Relaxed structures: In3GaN3As

The amount of S in strained In3GaN3As was varied, by putting it in place of one N atom (site 1 of 3) in cells of 32 and 16 atoms. In each cell the atoms and the lattice normal to the strained plane relaxed.

In3GaN3As (Cm), under +1% of biaxial strain in the (11-20) plane (on the ordered crystal's own axes), relaxed in PBEsol:
{"group": "Cm", "cell": {"a": 6.245, "b": 3.526, "c": 12.427, "beta": 90.0}, "sites": [["As", "2a", 0.1587, 0.5, 0.3327], ["Ga", "2a", 0.172, 0.5, 0.536], ["In", "2a", 0.165, 0.5, 0.983], ["In", "2a", 0.3308, 0, 0.2129], ["In", "2a", 0.3355, 0, 0.7524], ["N", "2a", 0.1657, 0.5, 0.8082], ["N", "2a", 0.3347, 0, 0.0408], ["N", "2a", 0.3377, 0, 0.5741]]}

S substituting for N (site 1 of 3) in In3GaN3As (Cm), under +1% of biaxial strain in the (11-20) plane (on the ordered crystal's own axes), 8.33% S, relaxed in PBEsol:
32
Lattice="0 0 7.3088 0 -6.2446 3.6544 12.4266 0 -3.6544" pbc="T T T"
In 9.625 -1.047 -1.827
In 9.379 -4.16 0.006
As 4.075 -2.069 0.017
N 10.084 -2.084 0.022
In 12.264 -2.087 0.022
Ga 6.554 -2.245 0.293
N 10.077 -5.174 1.827
In 12.254 -5.181 1.827
As 4.082 -5.147 1.827
Ga 6.566 -4.886 1.827
N 0.456 -1.051 1.827
In 2.604 -1.05 1.827
N 7.142 -1.103 1.827
In 9.382 -1.049 1.827
Ga 6.554 -2.245 3.361
N 0.495 -4.176 3.649
In 9.379 -4.16 3.648
N 7.144 -4.137 3.589
As 4.075 -2.069 3.638
N 10.084 -2.084 3.632
In 12.264 -2.087 3.632
In 2.637 -4.189 3.682
As 4.127 -5.218 5.482
Ga 6.69 -5.203 5.482
N 10.019 -5.193 5.482
In 12.217 -5.2 5.482
S 7.062 -1.054 5.482
N 0.521 -1.036 5.482
In 2.666 -1.029 5.482
N 0.495 -4.176 7.314
In 2.637 -4.189 7.281
N 7.144 -4.137 7.374

S substituting for N (site 1 of 3) in In3GaN3As (Cm), under +1% of biaxial strain in the (11-20) plane (on the ordered crystal's own axes), 16.7% S, relaxed in PBEsol:
16
Lattice="0 0 -3.6116 0 3.1223 -1.8058 24.8531 0 0" pbc="T T T"
In 14.892 1.473 -3.612
N 12.744 1.616 -3.612
In 9.322 1.704 -3.612
N 7.131 1.764 -3.612
N 0.693 2.279 -3.612
In 2.827 2.253 -3.612
In 22.088 2.331 -3.612
S 19.676 3.041 -3.612
As 16.544 0.439 -1.806
In 12.105 0.582 -1.806
Ga 6.686 0.723 -1.806
N 9.942 0.661 -1.806
In 0.04 1.246 -1.806
As 4.253 1.207 -1.806
N 22.737 1.307 -1.806
Ga 18.256 2.353 -1.806
